Computed properties of Ga6P4AsSb (P3m1)

Ga6P4AsSb was derived from In6P4AsSb (P3m1; itself made from InP by substitution) by replacing In by Ga.

Our DFT code relaxed the cell in r2SCAN, with our DFT code's soft PAW datasets, plane waves to 500 eV, Gaussian smearing of 0.02 eV. A copy was also relaxed with the hybrid HSE06 (our DFT code).

Computing times, on virtual CPUs of a shared AMD EPYC server
Method | k-points | One run
r2SCAN (our DFT code) | 8×8×2 | 97 s on 1 CPU
LAK (VASP) | 8×8×2 | not given
TASK (VASP) | 8×8×2 | not given
HSE06 (our DFT code) | 4×4×1 | 1.7 min on 1 CPU
HISS (our DFT code) | 4×4×1 | 1.9 min on 1 CPU
One run is the wall time to compute the 12-atom cell from scratch, at fixed geometry with those k-points, plus any analysis of its bands, orbitals and charges, which differs between methods. Semilocal runs correct the energies, forces and stresses of HSE06 (our DFT code) and HISS (our DFT code) for a coarse k-mesh, and a single run's time leaves them out.

Spin-orbit coupling is left out of the properties listed below, though the crystal holds Sb. The formation energy's elemental references include orthorhombic P. For the thermal conductivity, force constants were fitted to randomly displaced supercells, with k-meshes of their own, for the phonons' Boltzmann equation with three-phonon, four-phonon and isotope scattering. The crystal is perfect, ordered and at its 0 K volume, and conduction and scattering by electrons are left out. With r2SCAN or PBEsol, half of about 90 measured crystals came within a fifth and nine in ten within a factor of 2, not counting the softest and most anharmonic, for which no value is given. Where a gap was too narrow for Born charges, long-range dipole forces are left out, which in tests changed a value by up to about 10%. A random alloy can conduct several times less than an ordered one, and tens of times less if its masses differ widely. A learned potential lacks long-range dipole forces, and is typically 10 to 25% from DFT. The HSE06 k-mesh is coarse, which can put its gap about 0.1 eV off.

{"space_group": "P3m1 (No. 156)", "abc_angstrom": [3.947, 3.947, 19.563], "angles": [90, 90, 120], "sites": [["P", "1b", 0.3333, 0.6667, 0.2804], ["P", "1a", 0, 0, 0.12], ["P", "1b", 0.3333, 0.6667, 0.9597], ["P", "1a", 0, 0, 0.7993], ["As", "1b", 0.3333, 0.6667, 0.6345], ["Ga", "1b", 0.3333, 0.6667, 0.1585], ["Ga", "1a", 0, 0, 0.9984], ["Ga", "1b", 0.3333, 0.6667, 0.5102], ["Ga", "1a", 0, 0, 0.3186], ["Ga", "1b", 0.3333, 0.6667, 0.8383], ["Ga", "1a", 0, 0, 0.6782], ["Sb", "1a", 0, 0, 0.4539]]}

At 0 K, r2SCAN finds no imaginary vibration at the zone centre.

Method | Band gap (eV) | Formation energy (eV/atom) | Volume per atom (Å³) | Mean lattice thermal conductivity at 300 K (W/(m K))
r2SCAN | 0.00 | −0.406 | 22.00 | 25.0
HSE06 | 0.31 | −0.408 | 22.13 | n/a

It has no band gap in r2SCAN. The machine-learned potential PET-OMAD-S disagrees on the mean lattice thermal conductivity at 300 K, giving 14.5 W/(m K). The hybrid HISS in our DFT code disagrees on the band gap, giving 0.61 eV. Local-orbital PBEsol in the program CP2K has no result, as it failed a test of convergence.